Relaxed structures: Ti3Co2Cu2

Hydrostatic pressure was applied to Ti3Co2Cu2. The atoms and the lattice relaxed at each pressure.

Ti3Co2Cu2 (I4/mmm), at 3 GPa, spin-polarized, relaxed in PBEsol (VASP):
{"group": "I4/mmm", "cell": {"a": 2.964, "c": 20.137}, "sites": [["Co", "4e", 0, 0, 0.4334], ["Cu", "4e", 0, 0, 0.1331], ["Ti", "2a", 0, 0, 0], ["Ti", "4e", 0, 0, 0.2932]]}

Ti3Co2Cu2 (I4/mmm), at 6 GPa, spin-polarized, relaxed in PBEsol (VASP):
{"group": "I4/mmm", "cell": {"a": 2.949, "c": 20.0}, "sites": [["Co", "4e", 0, 0, 0.433], ["Cu", "4e", 0, 0, 0.1334], ["Ti", "2a", 0, 0, 0], ["Ti", "4e", 0, 0, 0.2931]]}

Ti3Co2Cu2 (I4/mmm), at 9 GPa, spin-polarized, relaxed in PBEsol (VASP):
{"group": "I4/mmm", "cell": {"a": 2.935, "c": 19.87}, "sites": [["Co", "4e", 0, 0, 0.4326], ["Cu", "4e", 0, 0, 0.1337], ["Ti", "2a", 0, 0, 0], ["Ti", "4e", 0, 0, 0.2931]]}

Ti3Co2Cu2 (I4/mmm), at 12 GPa, spin-polarized, relaxed in PBEsol (VASP):
{"group": "I4/mmm", "cell": {"a": 2.923, "c": 19.752}, "sites": [["Co", "4e", 0, 0, 0.4322], ["Cu", "4e", 0, 0, 0.134], ["Ti", "2a", 0, 0, 0], ["Ti", "4e", 0, 0, 0.293]]}
